Relaxed structures: Cu6Zn5Ge

In Cu6Zn5Ge, one Cu atom in 12 (next to 4 Cu, 2 Ge and 6 Zn) was replaced by Co or Ni. All runs used one cell of 24 atoms, in which the atoms and the lattice relaxed.

Cu6Zn5Ge (P2/m), relaxed in r2SCAN (our DFT code):
{"group": "P2/m", "cell": {"a": 4.412, "b": 5.418, "c": 6.545, "beta": 103.68}, "sites": [["Cu", "2i", 0, 0.2485, 0], ["Cu", "4o", 0.2439, 0.2476, 0.6699], ["Ge", "1e", 0.5, 0.5, 0], ["Zn", "1d", 0.5, 0, 0], ["Zn", "2m", 0.2484, 0, 0.337], ["Zn", "2n", 0.2486, 0.5, 0.343]]}

Cu6Zn5Ge (P2/m), relaxed in BEEF-vdW (VASP):
{"group": "P2/m", "cell": {"a": 4.567, "b": 5.513, "c": 6.695, "beta": 103.71}, "sites": [["Cu", "2i", 0, 0.2484, 0], ["Cu", "4o", 0.2362, 0.2471, 0.6695], ["Ge", "1e", 0.5, 0.5, 0], ["Zn", "1d", 0.5, 0, 0], ["Zn", "2m", 0.255, 0, 0.3361], ["Zn", "2n", 0.2533, 0.5, 0.3425]]}

Cu6Zn5Ge (P2/m), relaxed in r2SCAN+rVV10 (our DFT code):
{"group": "P2/m", "cell": {"a": 4.384, "b": 5.401, "c": 6.519, "beta": 103.75}, "sites": [["Cu", "2i", 0, 0.2486, 0], ["Cu", "4o", 0.2456, 0.2477, 0.6698], ["Ge", "1e", 0.5, 0.5, 0], ["Zn", "1d", 0.5, 0, 0], ["Zn", "2m", 0.2472, 0, 0.3369], ["Zn", "2n", 0.2476, 0.5, 0.3428]]}

Cu6Zn5Ge (P2/m), relaxed in HSE06 (our DFT code):
{"group": "P2/m", "cell": {"a": 4.366, "b": 5.638, "c": 6.635, "beta": 103.93}, "sites": [["Cu", "2i", 0, 0.251, 0], ["Cu", "4o", 0.2723, 0.2482, 0.6708], ["Ge", "1e", 0.5, 0.5, 0], ["Zn", "1d", 0.5, 0, 0], ["Zn", "2m", 0.2221, 0, 0.3372], ["Zn", "2n", 0.2259, 0.5, 0.3434]]}

Co substituting for Cu (next to 4 Cu, 2 Ge and 6 Zn) in Cu6Zn5Ge (P2/m), 1 in 12, relaxed in r2SCAN (our DFT code) (doubtful: the cells may differ in a second way, such as a distortion that only some of them made, so their differences needn't come from the stated change):
24
Lattice="-4.1265 5.808 0.2111 -4.1265 -5.808 0.2111 2.4302 0 6.145" pbc="T T T"
Co -4.126 -4.175 0.211
Cu -4.126 -1.396 0.211
Cu -4.126 1.416 0.211
Cu -4.126 4.226 0.211
Ge -6.138 -2.927 0.332
Zn -6.27 -0.003 0.342
Zn 0.128 0.041 1.974
Cu -1.903 1.414 2.144
Cu -1.887 -1.45 2.17
Zn -3.978 0.001 2.313
Zn -3.992 -2.885 2.352
Cu -6.07 1.422 2.409
Zn -3.974 2.843 2.36
Cu -6.07 -1.395 2.475
Cu 0.247 -1.395 4.092
Zn -1.831 -2.885 4.215
Cu 0.247 1.422 4.159
Zn -1.849 2.843 4.208
Zn -1.845 0.001 4.254
Cu -3.936 -1.45 4.398
Cu -3.92 1.414 4.423
Zn -5.951 0.041 4.593
Ge 0.315 -2.927 6.235
Zn 0.447 -0.003 6.226

Co substituting for Cu (next to 4 Cu, 2 Ge and 6 Zn) in Cu6Zn5Ge (P2/m), 1 in 12, relaxed in PBEsol (our DFT code) (doubtful: it relaxed to a cell whose proportions differ from the given one's by over 8%):
24
Lattice="-4.2797 5.5023 0.0923 -4.2797 -5.5023 0.0923 2.7035 0 6.2616" pbc="T T T"
Co -4.28 -4.008 0.092
Cu -4.28 -1.321 0.092
Zn -2.081 -0.004 0.064
Cu -4.28 1.363 0.092
Cu -4.28 4.067 0.092
Ge -6.348 -2.783 0.175
Zn 0.445 0.029 2.047
Cu -1.638 -1.396 2.125
Cu -1.638 1.346 2.14
Zn -3.843 -2.753 2.242
Zn -3.812 0.001 2.205
Cu -5.944 1.356 2.2
Zn -3.815 2.729 2.245
Cu -5.941 -1.327 2.259
Zn -2.013 -2.753 4.204
Cu 0.085 -1.327 4.187
Zn -2.044 0.001 4.241
Cu 0.088 1.356 4.246
Zn -2.041 2.729 4.201
Cu -4.218 -1.396 4.322
Cu -4.218 1.346 4.306
Zn -6.301 0.029 4.399
Ge 0.492 -2.783 6.271
Zn -3.775 -0.004 6.382

Co substituting for Cu (next to 4 Cu, 2 Ge and 6 Zn) in Cu6Zn5Ge (P2/m), 1 in 12, relaxed in BEEF-vdW (VASP) (doubtful: the cells may differ in a second way, such as a distortion that only some of them made, so their differences needn't come from the stated change):
24
Lattice="-4.2142 5.9818 0.2355 -4.2142 -5.9818 0.2355 2.4519 0 6.2677" pbc="T T T"
Co -4.214 -4.294 0.236
Cu -4.214 -1.434 0.236
Cu -4.214 1.463 0.236
Cu -4.214 4.335 0.236
Ge -6.258 -3.019 0.363
Zn -6.416 0.002 0.384
Zn 0.114 0.045 2.005
Cu -1.949 -1.486 2.23
Cu -1.963 1.45 2.206
Zn -4.096 -2.971 2.42
Zn -4.087 -0.001 2.374
Zn -4.076 2.929 2.43
Cu -6.218 1.464 2.498
Cu -6.222 -1.439 2.56
Cu 0.246 -1.439 4.179
Cu 0.241 1.464 4.241
Zn -1.881 -2.971 4.319
Zn -1.9 2.929 4.309
Zn -1.889 -0.001 4.365
Cu -4.028 -1.486 4.508
Cu -4.013 1.45 4.533
Zn -6.09 0.045 4.733
Ge 0.282 -3.019 6.376
Zn 0.44 0.002 6.355

Co substituting for Cu (next to 4 Cu, 2 Ge and 6 Zn) in Cu6Zn5Ge (P2/m), 1 in 12, relaxed in r2SCAN+rVV10 (our DFT code) (doubtful: the cells may differ in a second way, such as a distortion that only some of them made, so their differences needn't come from the stated change):
24
Lattice="-4.1048 5.7965 0.2167 -4.1048 -5.7965 0.2167 2.4072 0 6.107" pbc="T T T"
Co -4.105 -4.176 0.217
Cu -4.105 -1.395 0.217
Cu -4.105 1.417 0.217
Cu -4.105 4.226 0.217
Ge -6.107 -2.923 0.338
Zn -6.234 -0.002 0.349
Zn 0.114 0.038 1.972
Cu -1.909 1.413 2.138
Cu -1.897 -1.446 2.162
Zn -3.984 -2.88 2.345
Zn -3.972 0.002 2.307
Cu -6.053 1.42 2.406
Zn -3.967 2.844 2.353
Cu -6.052 -1.399 2.462
Cu 0.249 -1.399 4.078
Cu 0.25 1.42 4.135
Zn -1.818 -2.88 4.195
Zn -1.83 0.002 4.233
Zn -1.836 2.844 4.188
Cu -3.905 -1.446 4.378
Cu -3.893 1.413 4.403
Zn -5.916 0.038 4.568
Ge 0.305 -2.923 6.202
Zn 0.431 -0.002 6.191

Co substituting for Cu (next to 4 Cu, 2 Ge and 6 Zn) in Cu6Zn5Ge (P2/m), 1 in 12, relaxed in HSE06 (our DFT code) (doubtful: the cells may differ in a second way, such as a distortion that only some of them made, so their differences needn't come from the stated change):
24
Lattice="-4.1643 5.904 0.2171 -4.1643 -5.904 0.2171 2.4473 0 6.2168" pbc="T T T"
Co -4.164 -4.221 0.217
Cu -4.164 -1.403 0.217
Cu -4.164 1.446 0.217
Cu -4.164 4.261 0.217
Ge -6.171 -2.989 0.338
Zn -6.348 0.005 0.346
Zn 0.111 0.057 1.984
Cu -1.92 -1.489 2.199
Cu -1.945 1.444 2.174
Zn -4.043 -2.944 2.369
Zn -4.027 -0.002 2.351
Cu -6.133 1.447 2.441
Zn -4.021 2.895 2.39
Cu -6.142 -1.418 2.507
Cu 0.261 -1.418 4.144
Cu 0.252 1.447 4.21
Zn -1.838 -2.944 4.282
Zn -1.855 -0.002 4.3
Zn -1.86 2.895 4.261
Cu -3.961 -1.489 4.452
Cu -3.936 1.444 4.478
Zn -5.992 0.057 4.667
Ge 0.29 -2.989 6.313
Zn 0.466 0.005 6.305

Ni substituting for Cu (next to 4 Cu, 2 Ge and 6 Zn) in Cu6Zn5Ge (P2/m), 1 in 12, relaxed in r2SCAN (our DFT code):
24
Lattice="-4.3151 5.501 0.0614 -4.3151 -5.501 0.0614 2.7708 0 6.3113" pbc="T T T"
Zn -2.112 0.003 0.044
Ni -4.315 -4.044 0.061
Ge -6.424 -2.777 0.112
Cu -4.315 -1.333 0.061
Cu -4.315 1.366 0.061
Cu -4.315 4.087 0.061
Cu -1.637 -1.388 2.122
Zn 0.469 0.017 2.087
Cu -1.638 1.354 2.138
Zn -3.848 -2.757 2.224
Cu -5.963 -1.34 2.202
Zn -3.826 -0.003 2.189
Cu -5.961 1.357 2.176
Zn -3.827 2.744 2.23
Zn -2.012 -2.757 4.21
Cu 0.104 -1.34 4.232
Zn -2.033 -0.003 4.245
Zn -2.032 2.744 4.204
Cu -4.222 -1.388 4.312
Zn -6.328 0.017 4.347
Cu -4.221 1.354 4.296
Cu 0.101 1.357 4.258
Ge 0.564 -2.777 6.322
Zn -3.748 0.003 6.391

Ni substituting for Cu (next to 4 Cu, 2 Ge and 6 Zn) in Cu6Zn5Ge (P2/m), 1 in 12, relaxed in PBEsol (our DFT code):
24
Lattice="-4.3456 5.4262 0.052 -4.3456 -5.4262 0.052 2.8037 0 6.2901" pbc="T T T"
Zn -2.133 0.001 0.038
Ni -4.346 -4.003 0.052
Ge -6.467 -2.74 0.095
Cu -4.346 -1.318 0.052
Cu -4.346 1.352 0.052
Cu -4.346 4.044 0.052
Cu -1.591 -1.368 2.107
Zn 0.527 0.016 2.086
Cu -1.593 1.336 2.123
Zn -3.825 -2.718 2.205
Cu -5.946 -1.326 2.175
Zn -3.802 -0.003 2.171
Cu -5.945 1.342 2.152
Zn -3.805 2.708 2.208
Zn -2.063 -2.718 4.189
Cu 0.059 -1.326 4.219
Zn -2.086 -0.003 4.223
Cu 0.058 1.342 4.242
Zn -2.083 2.708 4.186
Cu -4.296 -1.368 4.287
Zn -6.415 0.016 4.308
Cu -4.294 1.336 4.271
Ge 0.579 -2.74 6.299
Zn -3.754 0.001 6.357

Ni substituting for Cu (next to 4 Cu, 2 Ge and 6 Zn) in Cu6Zn5Ge (P2/m), 1 in 12, relaxed in BEEF-vdW (VASP):
24
Lattice="-4.4553 5.603 0.0616 -4.4553 -5.603 0.0616 2.8624 0 6.4549" pbc="T T T"
Zn -2.178 0.003 0.047
Ni -4.455 -4.128 0.062
Ge -6.621 -2.832 0.11
Cu -4.455 -1.359 0.062
Cu -4.455 1.396 0.062
Cu -4.455 4.167 0.062
Zn 0.521 0.02 2.132
Cu -6.116 -1.361 2.247
Cu -1.65 -1.415 2.172
Zn -3.912 -0.005 2.229
Cu -6.112 1.383 2.223
Cu -1.653 1.378 2.188
Zn -3.942 -2.81 2.268
Zn -3.917 2.797 2.273
Zn -2.106 -2.81 4.31
Cu 0.068 -1.361 4.331
Zn -2.136 -0.005 4.349
Zn -2.131 2.797 4.305
Cu -4.398 -1.415 4.406
Zn -6.569 0.02 4.446
Cu -4.395 1.378 4.391
Cu 0.064 1.383 4.355
Ge 0.573 -2.832 6.468
Zn -3.87 0.003 6.531

Ni substituting for Cu (next to 4 Cu, 2 Ge and 6 Zn) in Cu6Zn5Ge (P2/m), 1 in 12, relaxed in r2SCAN+rVV10 (our DFT code):
24
Lattice="-4.2878 5.4904 0.0666 -4.2878 -5.4904 0.0666 2.7451 0 6.2769" pbc="T T T"
Zn -2.099 0.003 0.046
Ni -4.288 -4.037 0.067
Ge -6.384 -2.77 0.119
Cu -4.288 -1.331 0.067
Cu -4.288 1.363 0.067
Cu -4.288 4.079 0.067
Cu -1.641 -1.384 2.114
Zn 0.455 0.016 2.076
Cu -1.641 1.351 2.13
Zn -3.835 -2.751 2.218
Cu -5.939 -1.338 2.2
Zn -3.814 -0.003 2.183
Cu -5.937 1.355 2.174
Zn -3.815 2.738 2.224
Zn -1.995 -2.751 4.192
Cu 0.109 -1.338 4.21
Zn -2.017 -0.003 4.227
Cu 0.107 1.355 4.236
Zn -2.015 2.738 4.186
Cu -4.19 -1.384 4.296
Zn -6.285 0.016 4.335
Cu -4.189 1.351 4.28
Ge 0.554 -2.77 6.291
Zn -3.732 0.003 6.365
